Crystal record: YSc5GaN7 (Cm)

The starting structure is that of ScN (Fm-3m), with 1/7 of the Sc replaced by Ga and 1/7 of the Sc replaced by Y in one ordered arrangement.

Method
PBEsol: plane-wave DFT (VASP), gave the structure
PET-OMAD-S+D3(BJ): machine-learned potential, relaxed for itself
r2SCAN: meta-GGA DFT (VASP), at the PBEsol geometry

Computing times, on virtual CPUs of a shared server
Method | k-points | One run
PBEsol (VASP) | 9×9×3 | 2.8 min on 6 CPUs
r2SCAN (VASP) | 9×9×3 | 5.5 min on 6 CPUs
PET-OMAD-S+D3(BJ) | n/a | under 1 s on 1 CPU
One run is the wall time to compute the 14-atom cell from scratch, at fixed geometry with those k-points, plus any analysis of its bands, orbitals and charges, which differs between methods.

Structure
The crystal is monoclinic (Cm). Its primitive cell in extended XYZ format, in Å:
14
Lattice="-1.5893 5.274 0 1.5893 5.274 0 0 -1.1331 -9.578" pbc="T T T"
N 0 9.525 -1.939
N 0 1.671 -3.474
N 0 4.715 -4.871
N 0 7.54 -6.249
N 0 -0.125 -7.583
N 0 2.753 -8.91
N 0 6.777 -0.708
Sc 0 -1.078 -9.565
Sc 0 5.71 -2.686
Sc 0 0.83 -5.516
Sc 0 3.709 -6.874
Sc 0 6.589 -8.217
Ga 0 2.933 -1.193
Y 0 8.515 -4.05

Y has 6 N at 2.31 to 2.41 Å; Sc has 6 N at 2.16 to 2.40 Å; Ga has 5 N at 2.09 to 2.20 Å.

Properties
Band gap (eV): PBEsol gives 0.21, r2SCAN gives 0.69
Formation energy (eV/atom): PBEsol gives −1.729, PET-OMAD-S+D3(BJ) gives −1.870
Volume per atom (Å³): PBEsol gives 11.47, PET-OMAD-S+D3(BJ) gives 11.12
Bulk modulus (GPa): PET-OMAD-S+D3(BJ) gives 197

Stability
At 0 K, PET-OMAD-S+D3(BJ) finds no imaginary vibration in a supercell of 56 atoms.